Relaxed structures: HfZrNb2N4

In HfZrNb2N4, one N atom in 16 (next to 1 Hf, 3 Nb and 2 Zr) was replaced by O or S. All runs used one cell of 32 atoms, in which the atoms and the lattice relaxed.

HfZrNb2N4 (P-1), relaxed in r2SCAN:
{"group": "P-1", "cell": {"a": 3.178, "b": 5.492, "c": 5.494, "alpha": 81.21, "beta": 73.21, "gamma": 89.97}, "sites": [["Hf", "1c", 0, 0.5, 0], ["N", "2i", 0.1176, 0.8615, 0.7634], ["N", "2i", 0.3727, 0.6185, 0.2547], ["Nb", "2i", 0.2495, 0.2208, 0.5027], ["Zr", "1d", 0.5, 0, 0]]}

HfZrNb2N4 (P-1), relaxed in PBEsol:
{"group": "P-1", "cell": {"a": 3.159, "b": 5.442, "c": 5.453, "alpha": 80.89, "beta": 89.96, "gamma": 73.16}, "sites": [["Hf", "1b", 0, 0, 0.5], ["N", "2i", 0.1201, 0.7583, 0.8645], ["N", "2i", 0.3705, 0.2587, 0.6179], ["Nb", "2i", 0.2497, 0.5023, 0.2267], ["Zr", "1d", 0.5, 0, 0]]}

HfZrNb2N4 (P-1), relaxed in HSE06:
{"group": "P-1", "cell": {"a": 3.164, "b": 5.461, "c": 5.469, "alpha": 81.09, "beta": 89.94, "gamma": 73.21}, "sites": [["Hf", "1b", 0, 0, 0.5], ["N", "2i", 0.1177, 0.7634, 0.863], ["N", "2i", 0.3722, 0.2557, 0.6196], ["Nb", "2i", 0.2497, 0.502, 0.2204], ["Zr", "1d", 0.5, 0, 0]]}

HfZrNb2N4 (P-1), relaxed in HSE03:
{"group": "P-1", "cell": {"a": 3.166, "b": 5.464, "c": 5.47, "alpha": 81.09, "beta": 89.95, "gamma": 73.2}, "sites": [["Hf", "1b", 0, 0, 0.5], ["N", "2i", 0.1181, 0.7626, 0.8631], ["N", "2i", 0.372, 0.2562, 0.6194], ["Nb", "2i", 0.2496, 0.5022, 0.2211], ["Zr", "1d", 0.5, 0, 0]]}

O substituting for N (next to 1 Hf, 3 Nb and 2 Zr) in HfZrNb2N4 (P-1), 1 in 16, relaxed in r2SCAN (doubtful: the cells may differ in a second way, such as a distortion that only some of them made, so their differences needn't come from the stated change):
32
Lattice="-5.2814 -4.7732 -0.0007 -4.32 1.5891 -5.4165 6.2354 -1.5847 -5.4113" pbc="T T T"
Nb -0.992 -1.5 -9.361
N -2.426 -3.193 -8.832
Hf -3.797 -1.588 -8.056
Hf 1.421 0.001 -8.129
N -5.157 -3.178 -7.466
N 0.122 -4.76 -7.411
N 0.022 -1.59 -7.412
Nb -1.459 -3.263 -6.935
Nb 3.864 -1.478 -6.904
Nb -1.42 0.104 -6.901
N -2.854 -4.784 -6.056
N -8.148 -3.21 -6.076
N 2.447 -3.148 -6.124
N -2.798 -1.571 -6.119
Zr 1.064 -4.804 -5.411
Zr -4.297 -3.162 -5.402
Zr 0.981 -1.545 -5.446
Zr -4.377 -0.027 -5.426
N 4.784 -1.541 -4.762
N -0.505 0.004 -4.761
O -0.501 -3.21 -4.68
N -5.842 -1.612 -4.698
Nb -2 -4.919 -3.905
Nb -7.214 -3.296 -3.925
Nb -2.031 -1.471 -3.939
N -3.385 -3.203 -3.402
N 1.773 -1.596 -3.383
N -3.507 0.023 -3.384
Hf -4.803 -1.597 -2.719
Hf 0.466 0.003 -2.722
N -0.932 -1.58 -2.048
Nb -2.351 -3.249 -1.461

O substituting for N (next to 1 Hf, 3 Nb and 2 Zr) in HfZrNb2N4 (P-1), 1 in 16, relaxed in PBEsol (doubtful: the cells may differ in a second way, such as a distortion that only some of them made, so their differences needn't come from the stated change):
32
Lattice="-5.224 -4.7353 0.0043 -4.2757 1.5851 -5.3729 6.1789 -1.5789 -5.3732" pbc="T T T"
Nb -0.965 -1.493 -9.304
N -2.387 -3.143 -8.766
Hf -3.789 -4.731 -8.057
Hf 1.394 -3.163 -8.07
Hf -3.786 -1.575 -7.998
N -5.178 -3.159 -7.387
N 0.064 -1.576 -7.376
N 0.046 -4.745 -7.348
Nb -1.439 -3.136 -6.875
Nb 3.837 -1.607 -6.815
Nb -1.388 -0.022 -6.819
N -2.759 -4.738 -6.034
N -8.016 -3.167 -6.048
N 2.425 -3.141 -6.044
N -2.782 -1.567 -6.037
Zr 1.027 -4.77 -5.38
Zr -4.26 -3.143 -5.364
Zr 1.003 -1.532 -5.394
Zr -4.297 -0.012 -5.379
O -0.531 -3.156 -4.659
N -5.795 -1.571 -4.679
N 4.726 -1.56 -4.715
N -0.511 -0.014 -4.721
Nb -1.982 -4.835 -3.905
Nb -7.138 -3.22 -3.93
Nb -1.998 -1.457 -3.91
N -3.337 -3.143 -3.368
N 1.801 -1.6 -3.34
N -3.427 0.014 -3.341
Hf -4.735 -4.726 -2.698
N -0.886 -1.572 -2.051
Nb -2.342 -3.137 -1.428

O substituting for N (next to 1 Hf, 3 Nb and 2 Zr) in HfZrNb2N4 (P-1), 1 in 16, relaxed in HSE06 (doubtful: the cells may differ in a second way, such as a distortion that only some of them made, so their differences needn't come from the stated change):
32
Lattice="-5.2458 -4.7589 -0.0014 -4.2897 1.5823 -5.3914 6.1939 -1.5813 -5.3891" pbc="T T T"
Nb -0.989 -1.495 -9.312
N -2.402 -3.187 -8.798
Hf 1.417 -0.001 -8.094
Hf -3.775 -1.586 -8.027
N 0.119 -4.754 -7.38
N -5.124 -3.178 -7.425
N 0.02 -1.583 -7.375
Nb -1.441 -3.26 -6.905
Nb 3.836 -1.474 -6.881
Nb -1.413 0.099 -6.879
N 2.431 -3.138 -6.091
N -2.784 -1.566 -6.089
N -2.834 -4.777 -6.024
N -8.089 -3.207 -6.046
Zr 1.062 -4.794 -5.392
Zr -4.266 -3.159 -5.382
Zr 0.97 -1.542 -5.421
Zr -4.348 -0.022 -5.396
O -0.498 -3.208 -4.665
N -5.797 -1.609 -4.683
N 4.749 -1.534 -4.746
N -0.503 0.01 -4.745
Nb -1.981 -4.901 -3.883
Nb -7.166 -3.284 -3.904
Nb -2.014 -1.47 -3.917
N -3.36 -3.195 -3.399
N 1.764 -1.587 -3.374
N -3.477 0.024 -3.371
Hf -4.769 -1.592 -2.703
Hf 0.465 0.001 -2.709
N -0.931 -1.571 -2.029
Nb -2.334 -3.244 -1.466

S substituting for N (next to 1 Hf, 3 Nb and 2 Zr) in HfZrNb2N4 (P-1), 1 in 16, relaxed in r2SCAN (doubtful: the cells may differ in a second way, such as a distortion that only some of them made, so their differences needn't come from the stated change):
32
Lattice="-5.3267 -4.814 -0.004 -4.36 1.6018 -5.4754 6.2878 -1.6012 -5.4676" pbc="T T T"
Nb -1.016 -1.531 -9.449
N -2.48 -3.227 -8.981
Hf -3.913 -4.799 -8.24
Hf 1.436 -3.203 -8.216
Hf -3.828 -1.614 -8.077
N 0.133 -4.824 -7.532
N -5.218 -3.231 -7.489
N 0.047 -1.59 -7.501
Nb -1.441 -3.292 -7.125
Nb 3.889 -1.494 -6.993
Nb -1.438 0.068 -6.964
N -2.865 -4.804 -6.183
N -8.196 -3.287 -6.162
N 2.487 -3.169 -6.198
N -2.858 -1.559 -6.167
Zr 1.145 -4.883 -5.515
Zr 1.071 -1.52 -5.523
Zr -4.438 -0.013 -5.473
Zr -4.312 -3.2 -5.43
S -0.667 -3.222 -4.806
N 4.816 -1.582 -4.806
N -0.49 0.026 -4.797
N -5.872 -1.627 -4.744
Nb -7.282 -3.325 -3.982
Nb -2.025 -5.038 -3.884
Nb -2.045 -1.386 -3.918
N -3.412 -3.219 -3.408
N 1.761 -1.659 -3.394
N -3.574 0.063 -3.413
Hf 0.485 -0.015 -2.754
N -0.936 -1.582 -2.034
Nb -2.382 -3.276 -1.465

S substituting for N (next to 1 Hf, 3 Nb and 2 Zr) in HfZrNb2N4 (P-1), 1 in 16, relaxed in HSE06 (doubtful: the cells may differ in a second way, such as a distortion that only some of them made, so their differences needn't come from the stated change):
32
Lattice="-5.2895 -4.7988 -0.0025 -4.3275 1.5964 -5.4501 6.2451 -1.5959 -5.4456" pbc="T T T"
Nb -1.01 -1.523 -9.402
N -2.451 -3.216 -8.944
Hf -3.877 -4.782 -8.203
Hf 1.431 -3.192 -8.177
Hf -3.812 -1.608 -8.047
N 0.135 -4.814 -7.5
N 0.042 -1.58 -7.466
N -5.183 -3.23 -7.445
Nb -1.423 -3.286 -7.093
Nb 3.862 -1.477 -6.969
Nb -1.429 0.067 -6.941
N 2.474 -3.152 -6.166
N -2.844 -4.796 -6.144
N -8.136 -3.281 -6.126
N -2.842 -1.549 -6.138
Zr 1.142 -4.862 -5.492
Zr 1.057 -1.52 -5.498
Zr -4.273 -3.196 -5.406
Zr -4.406 -0.006 -5.443
S -0.672 -3.216 -4.79
N 4.783 -1.575 -4.79
N -0.485 0.029 -4.781
N -5.822 -1.625 -4.729
Nb -7.229 -3.317 -3.958
Nb -2.004 -5.023 -3.864
Nb -2.028 -1.389 -3.898
N -3.382 -3.212 -3.404
N 1.751 -1.652 -3.385
N -3.541 0.063 -3.4
Hf 0.487 -0.015 -2.739
N -0.936 -1.567 -2.013
Nb -2.366 -3.268 -1.468

S substituting for N (next to 1 Hf, 3 Nb and 2 Zr) in HfZrNb2N4 (P-1), 1 in 16, relaxed in HSE03 (doubtful: the cells may differ in a second way, such as a distortion that only some of them made, so their differences needn't come from the stated change):
32
Lattice="-5.2917 -4.8001 -0.0021 -4.3285 1.5963 -5.4493 6.2488 -1.5969 -5.447" pbc="T T T"
Nb -1.008 -1.528 -9.41
N -2.45 -3.219 -8.944
Hf -3.878 -4.785 -8.202
Hf 1.431 -3.194 -8.179
Hf -3.811 -1.61 -8.044
N 0.13 -4.815 -7.503
N 0.041 -1.581 -7.469
N -5.19 -3.23 -7.449
Nb -1.423 -3.283 -7.093
Nb 3.865 -1.484 -6.964
Nb -1.429 0.067 -6.934
N 2.477 -3.156 -6.167
N -2.84 -4.796 -6.145
N -8.136 -3.279 -6.127
N -2.836 -1.551 -6.135
Zr 1.138 -4.866 -5.494
Zr 1.06 -1.52 -5.496
Zr -4.276 -3.195 -5.407
Zr -4.404 -0.009 -5.443
S -0.671 -3.216 -4.79
N 4.783 -1.578 -4.791
N -0.488 0.027 -4.781
N -5.829 -1.625 -4.728
Nb -7.231 -3.316 -3.962
Nb -2.006 -5.026 -3.869
Nb -2.03 -1.39 -3.901
N -3.38 -3.213 -3.399
N 1.758 -1.656 -3.382
N -3.539 0.063 -3.397
Hf 0.488 -0.016 -2.741
N -0.937 -1.569 -2.017
Nb -2.364 -3.264 -1.459
